Relaxed structures: V4Al3

In V4Al3, every V atom was replaced by Nb, Ta or W. Each began in the structure of V4Al3, and the atoms and the lattice relaxed within its symmetry.

V4Al3 (I4/mmm), relaxed in PBEsol (VASP):
{"group": "I4/mmm", "cell": {"a": 3.117, "c": 20.211}, "sites": [["Al", "2a", 0, 0, 0], ["Al", "4e", 0, 0, 0.2893], ["V", "4e", 0, 0, 0.1342], ["V", "4e", 0, 0, 0.4208]]}

Nb4Al3 (I4/mmm), relaxed in PBEsol (VASP):
{"group": "I4/mmm", "cell": {"a": 3.413, "c": 20.504}, "sites": [["Al", "2a", 0, 0, 0], ["Al", "4e", 0, 0, 0.2851], ["Nb", "4e", 0, 0, 0.1405], ["Nb", "4e", 0, 0, 0.4241]]}

Ta4Al3 (I4/mmm), relaxed in PBEsol (VASP):
{"group": "I4/mmm", "cell": {"a": 3.417, "c": 20.475}, "sites": [["Al", "2a", 0, 0, 0], ["Al", "4e", 0, 0, 0.2849], ["Ta", "4e", 0, 0, 0.1405], ["Ta", "4e", 0, 0, 0.4242]]}

W4Al3 (I4/mmm), relaxed in PBEsol (VASP):
{"group": "I4/mmm", "cell": {"a": 3.257, "c": 20.156}, "sites": [["Al", "2a", 0, 0, 0], ["Al", "4e", 0, 0, 0.286], ["W", "4e", 0, 0, 0.1399], ["W", "4e", 0, 0, 0.4285]]}

W4Al3 (I4/mmm), held on the lattice of V4Al3, relaxed in r2SCAN (VASP):
{"group": "I4/mmm", "cell": {"a": 3.133, "c": 20.241}, "sites": [["Al", "2a", 0, 0, 0], ["Al", "4e", 0, 0, 0.2851], ["W", "4e", 0, 0, 0.1413], ["W", "4e", 0, 0, 0.428]]}

W4Al3 (I4/mmm), held on the lattice of V4Al3, relaxed in PBEsol (VASP):
{"group": "I4/mmm", "cell": {"a": 3.117, "c": 20.211}, "sites": [["Al", "2a", 0, 0, 0], ["Al", "4e", 0, 0, 0.2852], ["W", "4e", 0, 0, 0.1415], ["W", "4e", 0, 0, 0.4277]]}
